Relaxed structures: LaScNiO4

Hydrostatic pressure was applied to LaScNiO4. The atoms and the lattice relaxed at each pressure.

LaScNiO4 (I4mm), at 2 GPa, spin-polarized, relaxed in PBEsol (VASP):
{"group": "I4mm", "cell": {"a": 3.663, "c": 11.979}, "sites": [["La", "2a", 0, 0, 0.6431], ["Ni", "2a", 0, 0, 0.9964], ["O", "2a", 0, 0, 0.1988], ["O", "2a", 0, 0, 0.8246], ["O", "4b", 0, 0.5, 0.4845], ["Sc", "2a", 0, 0, 0.3681]]}

LaScNiO4 (I4mm), at 4 GPa, spin-polarized, relaxed in PBEsol (VASP):
{"group": "I4mm", "cell": {"a": 3.646, "c": 11.954}, "sites": [["La", "2a", 0, 0, 0.643], ["Ni", "2a", 0, 0, 0.9972], ["O", "2a", 0, 0, 0.1984], ["O", "2a", 0, 0, 0.8247], ["O", "4b", 0, 0.5, 0.4844], ["Sc", "2a", 0, 0, 0.3679]]}

LaScNiO4 (I4mm), at 6 GPa, spin-polarized, relaxed in PBEsol (VASP):
{"group": "I4mm", "cell": {"a": 3.63, "c": 11.929}, "sites": [["La", "2a", 0, 0, 0.6429], ["Ni", "2a", 0, 0, 0.998], ["O", "2a", 0, 0, 0.1981], ["O", "2a", 0, 0, 0.8248], ["O", "4b", 0, 0.5, 0.4843], ["Sc", "2a", 0, 0, 0.3677]]}
